Relaxed structures: Nb2Co8NiAl

In Nb2Co8NiAl, one Co atom in 24 (site 4 of 4) was replaced by Fe or Au. All runs used one cell of 36 atoms, in which the atoms and the lattice relaxed.

Nb2Co8NiAl (P3m1), spin-polarized, relaxed in r2SCAN (doubtful):
{"group": "P3m1", "cell": {"a": 4.729, "c": 7.63}, "sites": [["Al", "1c", "2/3", "1/3", 0.452], ["Co", "1b", "1/3", "2/3", 0.4973], ["Co", "1b", "1/3", "2/3", 0.9961], ["Co", "3d", 0.1619, 0.3238, 0.2555], ["Co", "3d", 0.5043, 0.0087, 0.7436], ["Nb", "1a", 0, 0, 0.924], ["Nb", "1c", "2/3", "1/3", 0.0715], ["Ni", "1a", 0, 0, 0.562]]}

Fe substituting for Co (site 4 of 4) in Nb2Co8NiAl (P3m1), 1 in 24, spin-polarized, relaxed in PBEsol:
36
Lattice="0.0004 0.0002 7.517 -0.0129 8.0403 0.0002 -6.9566 4.0314 -0.0002" pbc="T T T"
Co -2.336 6.709 0.001
Co -4.65 10.718 0.001
Nb -0.001 0.008 0.711
Nb -2.317 4.019 0.711
Nb -4.646 8.048 0.704
Co -3.462 2.006 1.895
Co -1.182 2 1.865
Co -4.64 4.044 1.892
Co -0.007 4.04 1.888
Co -5.784 6.029 1.888
Co -3.504 6.026 1.891
Co -1.154 6.024 1.893
Co -2.33 8.063 1.895
Co -5.826 10.048 1.891
Ni -6.953 4.034 3.368
Ni -2.32 4.026 3.368
Ni -4.634 8.055 3.359
Co -6.952 6.717 3.753
Co -2.333 6.706 3.764
Co -4.652 10.722 3.764
Al -2.309 1.35 4.082
Al -4.638 5.351 4.086
Al -0.021 5.372 4.087
Co -3.454 3.36 5.618
Co -1.182 3.377 5.618
Co -6.946 5.343 5.618
Co -2.332 5.333 5.629
Fe -5.782 7.392 5.588
Co -3.531 7.377 5.622
Co -1.153 7.393 5.618
Co -4.669 9.349 5.622
Co -5.84 11.409 5.629
Nb -2.313 1.347 6.898
Nb -4.628 5.339 6.912
Nb -0.026 5.387 6.912
Co -6.925 6.732 7.508

Fe substituting for Co (site 4 of 4) in Nb2Co8NiAl (P3m1), 1 in 24, spin-polarized, relaxed in r2SCAN (doubtful):
36
Lattice="0.0252 0.0146 7.6461 -0.0165 8.2037 0.0155 -7.0963 4.1162 -0.0155" pbc="T T T"
Co -4.71 2.748 0.031
Co -7.074 6.867 0.021
Co -2.363 6.857 0.047
Nb -7.088 4.126 0.57
Nb -2.358 4.109 0.586
Nb -4.733 8.218 0.571
Co -1.211 2.039 1.93
Co -4.727 4.152 1.955
Co -3.578 6.144 1.968
Co -1.155 6.141 1.97
Co -5.879 6.154 1.957
Co -2.377 8.246 1.973
Co -7.094 8.258 1.957
Co -3.531 10.244 1.973
Co -5.952 10.256 1.968
Ni -2.37 4.112 3.351
Ni -4.749 8.209 3.357
Ni -0.011 8.201 3.366
Co -0.04 2.714 3.823
Co -2.366 6.844 3.852
Co -4.739 10.956 3.852
Al -4.732 5.468 4.189
Al -0.018 5.478 4.204
Al -2.392 9.57 4.196
Co -3.502 3.444 5.695
Co -5.934 3.468 5.687
Co -1.2 3.453 5.685
Co -2.351 5.437 5.702
Co -7.077 5.457 5.669
Fe -5.873 7.56 5.668
Co -3.571 7.551 5.69
Co -1.156 7.556 5.71
Co -4.73 9.558 5.69
Nb -2.318 1.4 7.083
Nb -4.68 5.488 7.099
Nb -7.071 9.63 7.099

Au substituting for Co (site 4 of 4) in Nb2Co8NiAl (P3m1), 1 in 24, spin-polarized, relaxed in PBEsol:
36
Lattice="0.0472 0.0272 7.5324 0.0287 8.0953 0.0293 -7.0251 4.0228 -0.0293" pbc="T T T"
Co -4.683 2.73 -0.005
Co 0.002 2.694 0.017
Co -2.281 6.714 0.024
Nb -7.004 4.024 0.69
Nb -2.32 4.057 0.719
Nb -4.661 8.08 0.718
Co -1.213 1.993 1.829
Co -4.675 4.059 1.89
Co 0.001 4.062 1.937
Co -5.839 6.032 1.908
Co -3.524 6.062 1.91
Co -1.126 6.057 1.92
Co -2.32 8.105 1.882
Co -5.841 10.075 1.91
Co -3.47 10.095 1.882
Ni -4.485 8.182 3.289
Ni -2.32 4.075 3.363
Ni -6.959 12.111 3.363
Co -0.217 2.568 3.725
Co -2.305 6.75 3.78
Co -4.636 10.786 3.78
Al -4.607 5.308 4.075
Al -0.01 5.491 4.105
Al -2.337 9.422 4.099
Au -5.744 7.455 5.443
Co -3.465 3.456 5.624
Co -2.302 5.396 5.648
Co -5.807 11.466 5.648
Co -0.013 1.285 5.655
Co -1.226 3.385 5.655
Co -1.043 7.406 5.653
Co -3.337 7.531 5.7
Co -4.475 9.502 5.7
Nb -2.294 1.368 6.921
Nb -4.59 5.365 6.943
Nb 0.048 5.477 6.972

Au substituting for Co (site 4 of 4) in Nb2Co8NiAl (P3m1), 1 in 24, spin-polarized, relaxed in r2SCAN (doubtful):
36
Lattice="0.0101 0.0058 7.6356 0.0789 8.2201 0.0058 -7.1583 4.0418 -0.0058" pbc="T T T"
Co -2.336 6.819 0.041
Co -4.702 10.917 0.041
Co 0.022 2.737 0.052
Nb 0.001 0.005 0.591
Nb -2.355 4.086 0.591
Nb -4.69 8.192 0.613
Co -1.27 1.992 1.934
Co -4.764 4.106 1.937
Co -1.107 6.129 1.943
Co -2.338 8.215 1.943
Co -3.494 10.218 1.943
Co 0.025 4.13 1.978
Co -5.929 6.085 1.973
Co -3.587 6.115 1.98
Co -5.937 10.185 1.98
Ni -2.375 4.104 3.337
Ni -4.588 8.25 3.296
Ni -7.072 12.241 3.337
Co -0.177 2.623 3.771
Co -4.77 2.71 3.828
Co -2.319 6.821 3.834
Al -4.704 5.397 4.169
Al 0.041 5.535 4.175
Al -2.341 9.548 4.174
Au -5.847 7.524 5.558
Co -0.051 1.302 5.711
Co -5.973 3.413 5.678
Co -1.258 3.392 5.711
Co -3.544 3.496 5.682
Co -2.312 5.428 5.684
Co -1.025 7.49 5.687
Co -3.393 7.596 5.738
Co -4.558 9.613 5.738
Nb -2.361 1.362 7.086
Nb -4.736 5.41 7.132
Nb 0.036 5.501 7.137
